Relaxed structures: CuAlAsCl

In CuAlAsCl, every Al atom was replaced by Sc, Ga or In. Each began in the structure of CuAlAsCl, and the atoms and the lattice relaxed within its symmetry.

CuAlAsCl (R3m), unstable to distortion according to a learned potential, relaxed in PBE+D3(BJ) (VASP):
{"group": "R3m", "cell": {"a": 3.053, "c": 25.711}, "sites": [["Al", "3a", 0, 0, 0.5266], ["As", "3a", 0, 0, 0.6674], ["Cl", "3a", 0, 0, 0.1283], ["Cu", "3a", 0, 0, 0.9277]]}

CuAlAsCl (R3m), unstable to distortion according to a learned potential, relaxed in LDA (CP2K):
{"group": "R3m", "cell": {"a": 3.037, "c": 25.341}, "sites": [["Al", "3a", 0, 0, 0.473], ["As", "3a", 0, 0, 0.3331], ["Cl", "3a", 0, 0, 0.8717], ["Cu", "3a", 0, 0, 0.0722]]}

CuScAsCl (R3m), relaxed in PBE+D3(BJ) (VASP):
{"group": "R3m", "cell": {"a": 3.827, "c": 20.866}, "sites": [["As", "3a", 0, 0, 0.6498], ["Cl", "3a", 0, 0, 0.1293], ["Cu", "3a", 0, 0, 0.9458], ["Sc", "3a", 0, 0, 0.5251]]}

CuScAsCl (R3m), relaxed in LDA (CP2K):
{"group": "R3m", "cell": {"a": 3.757, "c": 20.774}, "sites": [["As", "3a", 0, 0, 0.6502], ["Cl", "3a", 0, 0, 0.1299], ["Cu", "3a", 0, 0, 0.9443], ["Sc", "3a", 0, 0, 0.5256]]}

CuGaAsCl (R3m), unstable to distortion according to a learned potential, relaxed in PBE+D3(BJ) (VASP):
{"group": "R3m", "cell": {"a": 3.097, "c": 25.694}, "sites": [["As", "3a", 0, 0, 0.3319], ["Cl", "3a", 0, 0, 0.8749], ["Cu", "3a", 0, 0, 0.0701], ["Ga", "3a", 0, 0, 0.4731]]}

CuGaAsCl (R3m), unstable to distortion according to a learned potential, relaxed in LDA (CP2K):
{"group": "R3m", "cell": {"a": 3.073, "c": 25.275}, "sites": [["As", "3a", 0, 0, 0.6677], ["Cl", "3a", 0, 0, 0.1256], ["Cu", "3a", 0, 0, 0.9295], ["Ga", "3a", 0, 0, 0.5273]]}

CuInAsCl (R3m), unstable to distortion according to a learned potential, relaxed in PBE+D3(BJ) (VASP):
{"group": "R3m", "cell": {"a": 3.277, "c": 25.686}, "sites": [["As", "3a", 0, 0, 0.6673], ["Cl", "3a", 0, 0, 0.1186], ["Cu", "3a", 0, 0, 0.9368], ["In", "3a", 0, 0, 0.5273]]}

CuInAsCl (R3m), unstable to distortion according to a learned potential, relaxed in LDA (CP2K):
{"group": "R3m", "cell": {"a": 3.257, "c": 24.957}, "sites": [["As", "3a", 0, 0, 0.6677], ["Cl", "3a", 0, 0, 0.1178], ["Cu", "3a", 0, 0, 0.9368], ["In", "3a", 0, 0, 0.5277]]}

CuScAsCl (R3m), held on the lattice of CuAlAsCl, relaxed in PBE+D3(BJ) (VASP):
{"group": "R3m", "cell": {"a": 3.053, "c": 25.707}, "sites": [["As", "3a", 0, 0, 0.672], ["Cl", "3a", 0, 0, 0.1205], ["Cu", "3a", 0, 0, 0.9351], ["Sc", "3a", 0, 0, 0.5224]]}

CuScAsCl (R3m), held on the lattice of CuAlAsCl, relaxed in LDA (CP2K):
{"group": "R3m", "cell": {"a": 3.037, "c": 25.341}, "sites": [["As", "3a", 0, 0, 0.6715], ["Cl", "3a", 0, 0, 0.121], ["Cu", "3a", 0, 0, 0.935], ["Sc", "3a", 0, 0, 0.5226]]}
